Relaxed structures: AgCuAl2S4

In AgCuAl2S4, one Al atom in 8 was replaced by Co, Ge or In. All runs used one cell of 32 atoms, in which the atoms and the lattice relaxed.

Co substituting for Al in AgCuAl2S4 (I-42m), 1 in 8, spin-polarized, relaxed in r2SCAN:
{"group": "I-4", "cell": {"a": 7.503, "c": 22.327}, "sites": [["Ag", "8g", 0.2454, 0.7516, 0.6272], ["Al", "2a", 0, 0, 0], ["Al", "2b", 0, 0, 0.5], ["Al", "2c", 0, 0.5, 0.25], ["Al", "4e", 0, 0, 0.2519], ["Al", "4f", 0, 0.5, 0.501], ["Co", "2d", 0, 0.5, 0.75], ["Cu", "8g", 0.2466, 0.753, 0.3739], ["S", "8g", 0.0155, 0.749, 0.4428], ["S", "8g", 0.0162, 0.7509, 0.9417], ["S", "8g", 0.0175, 0.2495, 0.1923], ["S", "8g", 0.0196, 0.2504, 0.6926]]}

Co substituting for Al in AgCuAl2S4 (I-42m), 1 in 8, spin-polarized, relaxed in PBEsol:
{"group": "I-4", "cell": {"a": 7.468, "c": 21.951}, "sites": [["Ag", "8g", 0.2443, 0.7527, 0.6273], ["Al", "2a", 0, 0, 0], ["Al", "2b", 0, 0, 0.5], ["Al", "2c", 0, 0.5, 0.25], ["Al", "4e", 0, 0, 0.252], ["Al", "4f", 0, 0.5, 0.5008], ["Co", "2d", 0, 0.5, 0.75], ["Cu", "8g", 0.2454, 0.2479, 0.626], ["S", "8g", 0.0152, 0.7506, 0.9402], ["S", "8g", 0.0159, 0.7496, 0.4411], ["S", "8g", 0.0171, 0.2495, 0.1909], ["S", "8g", 0.0188, 0.2563, 0.6927]]}

Co substituting for Al in AgCuAl2S4 (I-42m), 1 in 8, spin-polarized, relaxed in r2SCAN+rVV10:
{"group": "I-4", "cell": {"a": 7.478, "c": 22.224}, "sites": [["Ag", "8g", 0.2452, 0.7517, 0.6273], ["Al", "2a", 0, 0, 0], ["Al", "2b", 0, 0, 0.5], ["Al", "2c", 0, 0.5, 0.25], ["Al", "4e", 0, 0, 0.2518], ["Al", "4f", 0, 0.5, 0.5011], ["Co", "2d", 0, 0.5, 0.75], ["Cu", "8g", 0.2466, 0.7529, 0.3741], ["S", "8g", 0.0153, 0.749, 0.4426], ["S", "8g", 0.0161, 0.751, 0.9414], ["S", "8g", 0.0176, 0.2495, 0.192], ["S", "8g", 0.0199, 0.2508, 0.6926]]}

Ge substituting for Al in AgCuAl2S4 (I-42m), 1 in 8, spin-polarized, relaxed in r2SCAN:
{"group": "I-4", "cell": {"a": 7.559, "c": 22.333}, "sites": [["Ag", "8g", 0.2435, 0.7498, 0.1248], ["Al", "2a", 0, 0, 0], ["Al", "2b", 0, 0, 0.5], ["Al", "2c", 0, 0.5, 0.25], ["Al", "4e", 0, 0, 0.2511], ["Al", "4f", 0, 0.5, 0.5015], ["Cu", "8g", 0.2462, 0.7491, 0.376], ["Ge", "2d", 0, 0.5, 0.75], ["S", "8g", 0.0156, 0.748, 0.4437], ["S", "8g", 0.0165, 0.2375, 0.6881], ["S", "8g", 0.0176, 0.7515, 0.942], ["S", "8g", 0.0192, 0.2491, 0.1932]]}

Ge substituting for Al in AgCuAl2S4 (I-42m), 1 in 8, spin-polarized, relaxed in PBEsol:
{"group": "I-4", "cell": {"a": 7.552, "c": 21.904}, "sites": [["Ag", "8g", 0.2446, 0.7498, 0.1248], ["Al", "2a", 0, 0, 0], ["Al", "2b", 0, 0, 0.5], ["Al", "2c", 0, 0.5, 0.25], ["Al", "4e", 0, 0, 0.2508], ["Al", "4f", 0, 0.5, 0.5015], ["Cu", "8g", 0.2466, 0.749, 0.376], ["Ge", "2d", 0, 0.5, 0.75], ["S", "8g", 0.015, 0.748, 0.4423], ["S", "8g", 0.016, 0.2381, 0.6871], ["S", "8g", 0.017, 0.7515, 0.9406], ["S", "8g", 0.0188, 0.2495, 0.1916]]}

Ge substituting for Al in AgCuAl2S4 (I-42m), 1 in 8, spin-polarized, relaxed in r2SCAN+rVV10:
{"group": "I-4", "cell": {"a": 7.537, "c": 22.214}, "sites": [["Ag", "8g", 0.2434, 0.75, 0.1248], ["Al", "2a", 0, 0, 0], ["Al", "2b", 0, 0, 0.5], ["Al", "2c", 0, 0.5, 0.25], ["Al", "4e", 0, 0, 0.251], ["Al", "4f", 0, 0.5, 0.5015], ["Cu", "8g", 0.2463, 0.7489, 0.376], ["Ge", "2d", 0, 0.5, 0.75], ["S", "8g", 0.0155, 0.748, 0.4434], ["S", "8g", 0.0164, 0.2378, 0.688], ["S", "8g", 0.0176, 0.7515, 0.9418], ["S", "8g", 0.0195, 0.2492, 0.193]]}

In substituting for Al in AgCuAl2S4 (I-42m), 1 in 8, relaxed in r2SCAN:
{"group": "I-4", "cell": {"a": 7.567, "c": 22.411}, "sites": [["Ag", "8g", 0.2378, 0.7478, 0.1238], ["Al", "2a", 0, 0, 0], ["Al", "2b", 0, 0, 0.5], ["Al", "2c", 0, 0.5, 0.25], ["Al", "4e", 0, 0, 0.2525], ["Al", "4f", 0, 0.5, 0.5022], ["Cu", "8g", 0.2432, 0.2542, 0.1232], ["In", "2d", 0, 0.5, 0.75], ["S", "8g", 0.016, 0.2349, 0.6858], ["S", "8g", 0.0163, 0.7472, 0.4444], ["S", "8g", 0.0171, 0.7522, 0.9419], ["S", "8g", 0.0196, 0.248, 0.194]]}

In substituting for Al in AgCuAl2S4 (I-42m), 1 in 8, relaxed in PBEsol:
{"group": "I-4", "cell": {"a": 7.555, "c": 22.004}, "sites": [["Ag", "8g", 0.2395, 0.7477, 0.1238], ["Al", "2a", 0, 0, 0], ["Al", "2b", 0, 0, 0.5], ["Al", "2c", 0, 0.5, 0.25], ["Al", "4e", 0, 0, 0.252], ["Al", "4f", 0, 0.5, 0.5023], ["Cu", "8g", 0.2439, 0.2541, 0.1232], ["In", "2d", 0, 0.5, 0.75], ["S", "8g", 0.0156, 0.235, 0.6847], ["S", "8g", 0.0158, 0.747, 0.4431], ["S", "8g", 0.0166, 0.7523, 0.9404], ["S", "8g", 0.019, 0.2484, 0.1924]]}

In substituting for Al in AgCuAl2S4 (I-42m), 1 in 8, relaxed in r2SCAN+rVV10:
{"group": "I-4", "cell": {"a": 7.543, "c": 22.3}, "sites": [["Ag", "8g", 0.2372, 0.7477, 0.1238], ["Al", "2a", 0, 0, 0], ["Al", "2b", 0, 0, 0.5], ["Al", "2c", 0, 0.5, 0.25], ["Al", "4e", 0, 0, 0.2526], ["Al", "4f", 0, 0.5, 0.5023], ["Cu", "8g", 0.2429, 0.2541, 0.1232], ["In", "2d", 0, 0.5, 0.75], ["S", "8g", 0.0158, 0.235, 0.6855], ["S", "8g", 0.0163, 0.7471, 0.4442], ["S", "8g", 0.0171, 0.7523, 0.9416], ["S", "8g", 0.02, 0.2478, 0.1939]]}
